Monoclinic Ba2ZnCoP3 from first principles

The starting structure is that of Eu2Zn2P3 (C2/m), with the Zn on one of its sites replaced by Co, and Eu replaced by Ba.

VASP relaxed the atoms and the lattice in PBE, with PBE PAW potentials (P, Co, Zn, Ba_sv_GW), a 520 eV cutoff, Gaussian smearing of 0.1 eV and 7×7×7 k-points along the computed cell's own vectors. The spins are collinear and spin–orbit coupling is left out, so no moment has an orbital part. An atom's moment is the part within a sphere round it, so the atoms' moments needn't add up to the cell's. In a test, a search of spin orders like the one below ended with antiparallel spins for three in four known antiferromagnets, and with parallel ones for seven in eight ferromagnets.

Computing times, on virtual CPUs of a shared server
Method | k-points | Work | Runs | Total CPU time
PBE (VASP) | 7×7×7 | 1 cell of 14 atoms, relaxed | 7 | 25 h
A total includes any relaxation, mostly from another method's geometry, and further runs for band edges, spin states, other properties or references, whose cells and meshes can differ.

The PBE formation energy is against the pure elements, each relaxed by the same method, and has no fitted corrections. In a test on known compounds, such values lay typically 0.05 eV per atom from measured enthalpies, and over 0.18 in one case of ten. It doesn't show whether the crystal is stable against other compounds.

The crystal is monoclinic (C2/m). Its 14-atom cell in POSCAR format:
Ba2ZnCoP3
1.0
0 -4.1169 0
-8.1434 2.0584 -0.2114
-1.2081 2.0584 -9.7125
P Co Zn Ba
6 2 2 4
Direct
0.9419 0.0005 0.8832
0.0581 0.9995 0.1168
0.8665 0.4885 0.2445
0.1335 0.5115 0.7555
0.5913 0.7126 0.4701
0.4087 0.2874 0.5299
0.5728 0.5045 0.6411
0.4272 0.4955 0.3589
0.9627 0.2508 0.6745
0.0373 0.7492 0.3255
0.7245 0.1116 0.3374
0.2755 0.8884 0.6626
0.6181 0.2785 0.9577
0.3819 0.7215 0.0423

Spin moments in μB, in the same order of atoms:
PBE: 0.00 0.00 0.00 0.00 0.00 0.00 0.00 0.00 0.00 0.00 0.00 0.00 0.00 0.00

Property | Method and value
Net spin moment of the 14-atom cell | PBE gives 0.00 μB
Formation energy | PBE gives −0.685 eV/atom
Volume | PBE gives 23.18 Å³ per atom

In PBE the state given has no atom with a moment of 0.1 μB or more, and no gap or one of under 0.1 eV. Its spins started with sizes of 2.5 μB on Co. The crystal was first relaxed from a start with parallel spins, and two other patterns of signs were then tried at that geometry. The first state is the one given. The nearest other had antiparallel spins that cancel, and lay within 1 meV per atom of Co of it, above or below. So small a difference leaves the true order open. The relaxation kept the symmetry of the atoms and their starting spins. Any distortions of under 0.02 Å were then averaged out.